Computed properties of Sc2NiSe4 (Fd-3m)

Sc2NiSe4 was modelled from Sc2MnSe4 (Fd-3m) by replacing Mn by Ni.

How was it computed?
Structure relaxed by PBE in the program Quantum ESPRESSO. Relaxed separately: the machine-learned potential PET-OMat-S.

Computing times, on virtual CPUs of a shared server
Method | k-points | One run
PBE (Quantum ESPRESSO) | 6×6×6 | 5.7 min on 8 CPUs
PET-OMat-S | n/a | under 1 s on 1 CPU
One run is the wall time to compute the 14-atom cell from scratch, at fixed geometry with those k-points, plus any analysis of its bands, orbitals and charges, which differs between methods.

The density of states is a broadened average over interpolated bands, and can be 20% or more from the value at the Fermi level itself. Bulk Sc2NiSe4 was computed with parallel spins. At its relaxed geometry under PBE, one antiparallel start ends about 35 meV per magnetic atom lower, so the moment, gap and stability given are not the ground state's.

Where are the atoms?
The crystal is cubic, Fd-3m (No. 227, origin choice 1), with a = 10.897 Å. Its sites are Sc 16c (0.1250, 0.1250, 0.1250); Ni 8b (0, 0, 1/2); Se 32e (0.1266, 0.1266, 0.3734).

What is known of its stability?
At 0 K, PET-OMat-S finds almost no stiffness against one strain.

What does the calculation predict?
Property | PBE | PET-OMat-S
Formation energy (eV/atom) | −1.163 | −1.162
Spin moment per atom (μB) | 0.23 | n/a
Volume per atom (Å³) | 23.11 | 23.25
Density of states within 0.4 eV of E_F (states/eV per atom) | 0.66 | n/a

It has no band gap in PBE. Local-orbital LDA in the program CP2K has no result, as it didn't converge within the allowed steps.